Relaxed structures: Ba2HgGeO5

In Ba2HgGeO5, every Hg atom was replaced by Zn or Cd. Each began in the structure of Ba2HgGeO5, and the atoms and the lattice relaxed within its symmetry.

Ba2HgGeO5 (Pmm2), unstable to distortion according to a learned potential, relaxed in PBE (Quantum ESPRESSO):
{"group": "Pmm2", "cell": {"a": 4.067, "b": 8.606, "c": 4.562}, "sites": [["Ba", "2g", 0, 0.2741, 0.9752], ["Ge", "1c", 0.5, 0, 0.4425], ["Hg", "1d", 0.5, 0.5, 0.4843], ["O", "1a", 0, 0, 0.2808], ["O", "1b", 0, 0.5, 0.4425], ["O", "1d", 0.5, 0.5, 0.9824], ["O", "2h", 0.5, 0.1755, 0.6364]]}

Ba2ZnGeO5 (Pmm2), unstable to distortion according to a learned potential, relaxed in PBE (Quantum ESPRESSO):
{"group": "Pmm2", "cell": {"a": 3.771, "b": 8.937, "c": 4.277}, "sites": [["Ba", "2g", 0, 0.2907, 0.0124], ["Ge", "1c", 0.5, 0, 0.4217], ["O", "1a", 0, 0, 0.2356], ["O", "1b", 0, 0.5, 0.5071], ["O", "1d", 0.5, 0.5, 0.0114], ["O", "2h", 0.5, 0.1808, 0.5702], ["Zn", "1d", 0.5, 0.5, 0.5146]]}

Ba2CdGeO5 (Pmm2), unstable to distortion according to a learned potential, relaxed in PBE (Quantum ESPRESSO):
{"group": "Pmm2", "cell": {"a": 4.078, "b": 8.534, "c": 4.477}, "sites": [["Ba", "2g", 0, 0.2824, 0.9833], ["Cd", "1d", 0.5, 0.5, 0.4931], ["Ge", "1c", 0.5, 0, 0.4347], ["O", "1a", 0, 0, 0.2723], ["O", "1b", 0, 0.5, 0.4761], ["O", "1d", 0.5, 0.5, 0.9931], ["O", "2h", 0.5, 0.1818, 0.61]]}
